Relaxed structures: TaRu3O8

In TaRu3O8, every Ru atom was replaced by Mo or Ir. Each began in the structure of TaRu3O8, and the atoms and the lattice relaxed within its symmetry.

TaRu3O8 (R-3), relaxed in PBEsol:
{"group": "R-3", "cell": {"a": 6.888, "c": 8.48}, "sites": [["O", "6c", 0, 0, 0.1547], ["O", "18f", 0.0348, 0.2688, 0.6177], ["Ru", "9d", 0, 0.5, 0.5], ["Ta", "3b", 0, 0, 0.5]]}

TaMo3O8 (R-3), spin-polarized, unstable to distortion according to a learned potential, relaxed in PBEsol:
{"group": "R-3", "cell": {"a": 7.022, "c": 8.759}, "sites": [["Mo", "9d", 0, 0.5, 0.5], ["O", "6c", 0, 0, 0.1551], ["O", "18f", 0.0418, 0.2662, 0.6158], ["Ta", "3b", 0, 0, 0.5]]}

TaIr3O8 (R-3), relaxed in r2SCAN:
{"group": "R-3", "cell": {"a": 6.956, "c": 8.566}, "sites": [["Ir", "9d", 0, 0.5, 0.5], ["O", "6c", 0, 0, 0.158], ["O", "18f", 0.0364, 0.2668, 0.6164], ["Ta", "3b", 0, 0, 0.5]]}

TaIr3O8 (R-3), relaxed in PBEsol:
{"group": "R-3", "cell": {"a": 6.964, "c": 8.451}, "sites": [["Ir", "9d", 0, 0.5, 0.5], ["O", "6c", 0, 0, 0.1636], ["O", "18f", 0.0354, 0.2688, 0.616], ["Ta", "3b", 0, 0, 0.5]]}

TaMo3O8 (R-3), held on the lattice of TaRu3O8, spin-polarized, relaxed in r2SCAN:
{"group": "R-3", "cell": {"a": 6.909, "c": 8.541}, "sites": [["Mo", "9d", 0, 0.5, 0.5], ["O", "6c", 0, 0, 0.1527], ["O", "18f", 0.038, 0.264, 0.6158], ["Ta", "3b", 0, 0, 0.5]]}

TaMo3O8 (R-3), held on the lattice of TaRu3O8, spin-polarized, relaxed in PBEsol:
{"group": "R-3", "cell": {"a": 6.888, "c": 8.48}, "sites": [["Mo", "9d", 0, 0.5, 0.5], ["O", "6c", 0, 0, 0.1538], ["O", "18f", 0.0366, 0.2662, 0.6165], ["Ta", "3b", 0, 0, 0.5]]}
